FePtNi2 (Cmmm)

The starting structure is that of NiFe (P4/mmm), with 1/2 of the Fe replaced by Pt in one ordered arrangement.

How was it computed?
The DFT code relaxed the cell in PBEsol, with the DFT code's soft PAW datasets, plane waves to 420 eV, Gaussian smearing of 0.1 eV. That geometry also served for r2SCAN. A copy was also relaxed with the machine-learned potential PET-OMat-S.

Computing times, on virtual CPUs of a shared Intel Xeon (Granite Rapids) server
Method | k-points | One run
PBEsol | 8×8×13 | 97 s on 2 CPUs
r2SCAN | 8×8×13 | 1.7 min on 2 CPUs
PET-OMat-S | n/a | under 1 s on 1 CPU
One run is the wall time to compute the 4-atom cell from scratch, at fixed geometry with those k-points, plus any analysis of its bands, orbitals and charges, which differs between methods.

The density of states is a broadened average over interpolated bands, and can be 20% or more from the value at the Fermi level itself. Bulk FePtNi2 was computed with parallel spins. At its relaxed geometry under PBEsol, the lower of two antiparallel starts ends about 25 meV per magnetic atom higher, and no other order was tried.

Where are the atoms?
The crystal is orthorhombic (Cmmm). Its primitive cell in POSCAR format:
FePtNi2
1.0
2.5595 -3.5746 0
2.5595 3.5746 0
0 0 2.625
Fe Ni Pt
1 2 1
Direct
0.5 0.5 0
0.5 0 0.5
0 0.5 0.5
0 0 0

What does the calculation predict?
Property | PBEsol | PET-OMat-S | r2SCAN
Formation energy (eV/atom) | −0.079 | −0.102 | n/a
Bulk modulus (GPa) | 234 | 185 | n/a
Density of states within 0.4 eV of E_F (states/eV per atom) | 1.03 | n/a | 0.75
Shear modulus (GPa) | 102 | 90 | n/a

The force field EAM disagrees on the shear modulus, giving 57 GPa.

What is known of its stability?
At 0 K, PBEsol finds no imaginary vibration at the zone centre.